Relaxed structures: Zr3Ga2

In Zr3Ga2, every Zr atom was replaced by Nb or Ta. Each began in the structure of Zr3Ga2, and the atoms and the lattice relaxed within its symmetry.

Nb3Ga2 (P4/mbm), held on the lattice of Zr3Ga2, relaxed in PBEsol (GPAW):
{"group": "P4/mbm", "cell": {"a": 7.286, "c": 3.65}, "sites": [["Ga", "4g", 0.1275, 0.3725, 0], ["Nb", "2a", 0, 0, 0], ["Nb", "4h", 0.175, 0.675, 0.5]]}
